Relaxed structures: Zr2Ti2N3

Films of Zr2Ti2N3 with (001) faces were cut to different thicknesses. Each has the bulk's composition, and bare surfaces. Indices refer to the conventional cell of the ordered crystal (C2/m). The in-plane lattice was held at the bulk's, and all atoms relaxed.

Zr2Ti2N3 (C2/m), relaxed in r2SCAN:
{"group": "C2/m", "cell": {"a": 10.709, "b": 3.158, "c": 5.309, "beta": 106.2}, "sites": [["N", "2a", 0, 0, 0], ["N", "4i", 0.2486, 0, 0.7462], ["Ti", "4i", 0.1439, 0, 0.3518], ["Zr", "4i", 0.1156, 0.5, 0.8447]]}

Zr2Ti2N3 (C2/m), relaxed in PBEsol:
{"group": "C2/m", "cell": {"a": 10.588, "b": 3.138, "c": 5.287, "beta": 105.63}, "sites": [["N", "2a", 0, 0, 0], ["N", "4i", 0.2489, 0, 0.7441], ["Ti", "4i", 0.1438, 0, 0.3532], ["Zr", "4i", 0.1176, 0.5, 0.8523]]}

The (001) surface of Zr2Ti2N3 (C2/m), 5.1 Å film, relaxed in r2SCAN:
7
Lattice="3.1576 0 0 -1.5788 5.3547 0 0 0 16.5958" pbc="T T F"
Ti 1.579 2.872 6.631
N 0 1.62 6.895
Zr 1.579 0.08 7.501
N 1.579 3.914 8.298
Zr 0 2.393 9.094
N 1.579 0.853 9.701
Ti 1.579 4.956 9.965

The (001) surface of Zr2Ti2N3 (C2/m), 5.1 Å film, relaxed in PBEsol:
7
Lattice="3.1383 0 0 -1.5691 5.2939 0 0 0 16.5958" pbc="T T F"
Ti 1.569 2.819 6.635
N 0 1.582 6.89
Zr 1.569 0.073 7.531
N 1.569 3.869 8.298
Zr 0 2.372 9.065
N 1.569 0.863 9.706
Ti 1.569 4.92 9.961

The (001) surface of Zr2Ti2N3 (C2/m), 10.2 Å film, relaxed in r2SCAN:
14
Lattice="3.1576 0 0 -1.5788 5.3547 0 0 0 21.687" pbc="T T F"
Ti 1.579 2.936 6.605
N 0 1.667 6.938
Zr 1.579 0.145 7.527
N 1.579 3.936 8.276
Zr 0 2.516 9.142
N 1.579 0.933 9.594
Ti 1.579 4.961 10.083
Ti 1.579 1.426 11.604
N 0 0.099 12.093
Zr 0 3.871 12.545
N 1.579 2.451 13.411
Zr 0 0.887 14.16
N 0 4.72 14.749
Ti 1.579 3.451 15.082

The (001) surface of Zr2Ti2N3 (C2/m), 10.2 Å film, relaxed in PBEsol:
14
Lattice="3.1383 0 0 -1.5691 5.2939 0 0 0 21.687" pbc="T T F"
Ti 1.569 2.86 6.614
N 0 1.614 6.927
Zr 1.569 0.109 7.565
N 1.569 3.874 8.287
Zr 0 2.453 9.101
N 1.569 0.895 9.604
Ti 1.569 4.889 10.093
Ti 1.569 1.425 11.594
N 0 0.125 12.083
Zr 0 3.861 12.586
N 1.569 2.441 13.4
Zr 0 0.911 14.122
N 0 4.701 14.76
Ti 1.569 3.455 15.073

The (001) surface of Zr2Ti2N3 (C2/m), 15.3 Å film, relaxed in r2SCAN:
21
Lattice="3.1576 0 0 -1.5788 5.3547 0 0 0 26.7782" pbc="T T F"
Ti 1.579 2.947 6.603
N 0 1.681 6.937
Zr 1.579 0.154 7.526
N 1.579 3.947 8.277
Zr 0 2.524 9.137
N 1.579 0.941 9.591
Ti 1.579 4.974 10.081
Ti 1.579 1.451 11.596
N 0 0.145 12.093
Zr 0 3.937 12.598
N 1.579 2.473 13.389
Zr 0 1.009 14.18
N 0 4.801 14.685
Ti 1.579 3.495 15.182
Ti 0 5.327 16.698
N 1.579 4.005 17.188
Zr 0 2.421 17.641
N 1.579 0.999 18.502
Zr 1.579 4.792 19.252
N 0 3.265 19.841
Ti 1.579 1.999 20.176

The (001) surface of Zr2Ti2N3 (C2/m), 15.3 Å film, relaxed in PBEsol:
21
Lattice="3.1383 0 0 -1.5691 5.2939 0 0 0 26.7782" pbc="T T F"
Ti 1.569 2.851 6.615
N 0 1.607 6.938
Zr 1.569 0.095 7.571
N 1.569 3.863 8.292
Zr 0 2.445 9.104
N 1.569 0.885 9.609
Ti 1.569 4.884 10.092
Ti 1.569 1.421 11.591
N 0 0.142 12.088
Zr 0 3.894 12.635
N 1.569 2.445 13.389
Zr 0 0.995 14.143
N 0 4.748 14.69
Ti 1.569 3.469 15.187
Ti 1.569 0.006 16.687
N 1.569 4.005 17.17
Zr 0 2.445 17.674
N 1.569 1.026 18.486
Zr 1.569 4.795 19.208
N 0 3.282 19.841
Ti 1.569 2.039 20.163
